Crystal record: Ga4O4TeSe (Cmmm)

This crystal was built from Bi2O2Se (I4/mmm) by replacing 50% of the Se by Te in an ordered pattern, then replacing Bi by Ga.

We optimised the atoms and lattice with plane-wave r2SCAN in VASP, keeping the symmetry. For comparison we relaxed it with the machine-learned potential SevenNet-l3i5.

Computing times, on virtual CPUs of a shared server
Method | k-points | Work | Runs | Total CPU time
r2SCAN (VASP) | 6×6×6 | 6 cells of 10 atoms, relaxed | 42 | 4.1 h
LAK (VASP) | 6×6×6 | 6 cells of 10 atoms, fixed geometry | 26 | 2.3 h
SevenNet-l3i5 | n/a | 6 cells of 10 atoms, relaxed, some with phonons and elastic constants | 132 | 1.3 min
This crystal was computed as one of a series. A total includes any relaxation, mostly from another method's geometry, and further runs for band edges, spin states, other properties or references, whose cells and meshes can differ.

A machine-learned potential finds that this structure, once disturbed, distorts and gains at least 354 meV per atom. The density of states is a broadened average over interpolated bands, and can be 20% or more from the value at the Fermi level itself.

Property | Method and value
Formation energy (eV/atom) | r2SCAN gives −1.005, SevenNet-l3i5 gives −0.944
Volume per atom (Å³) | r2SCAN gives 14.20, SevenNet-l3i5 gives 13.52
Density of states at E_F (states/eV per atom) | r2SCAN gives 0.20

It has no band gap in r2SCAN, and the states at the Fermi level are mainly Se p and Te p. With 8×8×8 k-points in place of 6×6×6, r2SCAN gives a density of states at E_F of 0.24 states/eV per atom.

At 0 K, SevenNet-l3i5 finds it unstable against strain.

The crystal is orthorhombic (Cmmm). Its primitive cell in POSCAR format:
Ga4O4TeSe
1.0
0 0 -5.0394
0 -5.0405 0
-5.5921 2.5203 0
O Te Se Ga
4 1 1 4
Direct
0.7498 0 0.5
0.2502 0.5 0.5
0.7498 0.5 0.5
0.2502 0 0.5
0 0 0
0.5 0.5 0
0 0.3329 0.6658
0.5 0.8304 0.6607
0.5 0.1696 0.3393
0 0.6671 0.3342